Relaxed structures: Ir2BiO6

Films of Ir2BiO6 with (11-20) faces were cut to different thicknesses. Each has the bulk's composition, and bare surfaces. Indices refer to the conventional cell of the ordered crystal (P-31m). The in-plane lattice was held at the bulk's, and all atoms relaxed.

The (11-20) surface of Ir2BiO6 (P-31m), 5.3 Å film, spin-polarized, not the ground state, relaxed in r2SCAN:
18
Lattice="9.1362 0 0 0 4.786 0 0 0 17.5855" pbc="T T F"
O 0 2.965 6.533
O 2.923 3.334 6.497
O 6.213 3.334 6.497
Bi 4.568 4.446 7.401
Ir 1.567 2.457 7.456
Ir 7.57 2.457 7.456
O 0 1.415 8.333
O 2.813 1.36 8.475
O 6.323 1.36 8.475
O 1.755 3.426 9.11
O 7.381 3.426 9.11
O 4.568 3.371 9.253
Ir 3.002 2.329 10.13
Ir 6.135 2.329 10.13
Bi 0 0.34 10.185
O 1.645 1.452 11.088
O 7.491 1.452 11.088
O 4.568 1.821 11.052

The (11-20) surface of Ir2BiO6 (P-31m), 5.3 Å film, spin-polarized, not the ground state, relaxed in PBEsol (doubtful):
18
Lattice="9.14 0 0 0 4.7372 0 0 0 17.5855" pbc="T T F"
O 2.92 3.318 6.502
O 6.22 3.318 6.502
O 0 2.962 6.552
Bi 4.57 4.431 7.436
Ir 1.567 2.444 7.455
Ir 7.573 2.444 7.455
O 0 1.415 8.301
O 2.802 1.331 8.462
O 6.338 1.331 8.462
O 1.768 3.407 9.123
O 7.372 3.407 9.123
O 4.57 3.322 9.285
Bi 0 0.306 10.15
Ir 3.003 2.293 10.131
Ir 6.137 2.293 10.131
O 4.57 1.775 11.034
O 1.65 1.419 11.084
O 7.49 1.419 11.084

The (11-20) surface of Ir2BiO6 (P-31m), 7.9 Å film, spin-polarized, not the ground state, relaxed in r2SCAN:
27
Lattice="9.1362 0 0 0 4.786 0 0 0 20.2238" pbc="T T F"
O 0 3.064 6.514
O 2.831 3.374 6.547
O 6.306 3.374 6.547
Ir 1.541 2.442 7.445
Ir 7.595 2.442 7.445
Bi 4.568 4.688 7.536
O 0 1.313 8.152
O 2.885 1.294 8.43
O 6.251 1.294 8.43
O 1.667 3.379 9.134
O 7.469 3.379 9.134
O 4.568 3.448 9.281
Bi 0 0 10.112
Ir 3.042 2.393 10.112
Ir 6.095 2.393 10.112
O 4.568 1.338 10.943
O 1.667 1.407 11.09
O 7.469 1.407 11.09
O 2.885 3.492 11.794
O 6.251 3.492 11.794
O 0 3.473 12.072
Bi 4.568 0.098 12.688
Ir 1.541 2.344 12.779
Ir 7.595 2.344 12.779
O 2.831 1.412 13.676
O 6.306 1.412 13.676
O 0 1.722 13.71

The (11-20) surface of Ir2BiO6 (P-31m), 7.9 Å film, spin-polarized, not the ground state, relaxed in PBEsol (doubtful):
27
Lattice="9.14 0 0 0 4.7372 0 0 0 20.2238" pbc="T T F"
O 2.824 3.414 6.495
O 6.316 3.414 6.495
O 0 3.063 6.559
Ir 1.561 2.463 7.442
Ir 7.579 2.463 7.442
Bi 4.57 4.561 7.483
O 0 1.42 8.198
O 2.89 1.346 8.398
O 6.25 1.346 8.398
O 1.726 3.405 9.141
O 7.414 3.405 9.141
O 4.57 3.44 9.333
Bi 0 0 10.112
Ir 3.048 2.369 10.112
Ir 6.092 2.369 10.112
O 4.57 1.297 10.891
O 1.726 1.333 11.083
O 7.414 1.333 11.083
O 2.89 3.391 11.826
O 6.25 3.391 11.826
O 0 3.317 12.025
Bi 4.57 0.176 12.741
Ir 1.561 2.275 12.781
Ir 7.579 2.275 12.781
O 2.824 1.323 13.729
O 6.316 1.323 13.729
O 0 1.674 13.665

The (11-20) surface of Ir2BiO6 (P-31m), 10.6 Å film, spin-polarized, not the ground state, relaxed in r2SCAN:
36
Lattice="9.1362 0 0 0 4.786 0 0 0 22.8621" pbc="T T F"
O 0 3.077 6.515
O 2.848 3.371 6.554
O 6.288 3.371 6.554
Ir 1.539 2.442 7.447
Ir 7.597 2.442 7.447
Bi 4.568 4.617 7.512
O 0 1.309 8.115
O 2.849 1.27 8.427
O 6.287 1.27 8.427
O 1.646 3.33 9.147
O 7.49 3.33 9.147
O 4.568 3.409 9.271
Bi 0 0.134 10.129
Ir 3.042 2.334 10.1
Ir 6.094 2.334 10.1
O 4.568 1.321 10.827
O 1.67 1.325 11.113
O 7.466 1.325 11.113
O 2.898 3.461 11.749
O 6.238 3.461 11.749
O 0 3.465 12.035
Bi 4.568 4.652 12.733
Ir 1.526 2.452 12.763
Ir 7.61 2.452 12.763
O 0 1.377 13.591
O 2.922 1.456 13.715
O 6.214 1.456 13.715
O 1.719 3.516 14.435
O 7.417 3.516 14.435
O 4.568 3.477 14.748
Bi 0 0.169 15.351
Ir 3.029 2.344 15.415
Ir 6.107 2.344 15.415
O 1.72 1.415 16.308
O 7.416 1.415 16.308
O 4.568 1.709 16.347

The (11-20) surface of Ir2BiO6 (P-31m), 10.6 Å film, spin-polarized, not the ground state, relaxed in PBEsol (doubtful):
36
Lattice="9.14 0 0 0 4.7372 0 0 0 22.8621" pbc="T T F"
O 0 3.074 6.548
O 2.848 3.382 6.503
O 6.292 3.382 6.503
Ir 1.554 2.446 7.439
Ir 7.586 2.446 7.439
Bi 4.57 4.509 7.482
O 0 1.408 8.154
O 2.844 1.292 8.41
O 6.296 1.292 8.41
O 1.718 3.361 9.128
O 7.422 3.361 9.128
O 4.57 3.368 9.317
Ir 3.036 2.319 10.094
Ir 6.104 2.319 10.094
Bi 0 0.108 10.152
O 4.57 1.284 10.801
O 1.669 1.319 11.1
O 7.471 1.319 11.1
O 2.901 3.419 11.763
O 6.239 3.419 11.763
O 0 3.453 12.061
Bi 4.57 4.629 12.71
Ir 1.534 2.418 12.769
Ir 7.606 2.418 12.769
O 0 1.369 13.545
O 2.852 1.376 13.734
O 6.288 1.376 13.734
O 1.726 3.445 14.453
O 7.414 3.445 14.453
O 4.57 3.329 14.708
Bi 0 0.228 15.38
Ir 3.016 2.292 15.423
Ir 6.124 2.292 15.423
O 4.57 1.663 16.315
O 1.722 1.355 16.359
O 7.418 1.355 16.359
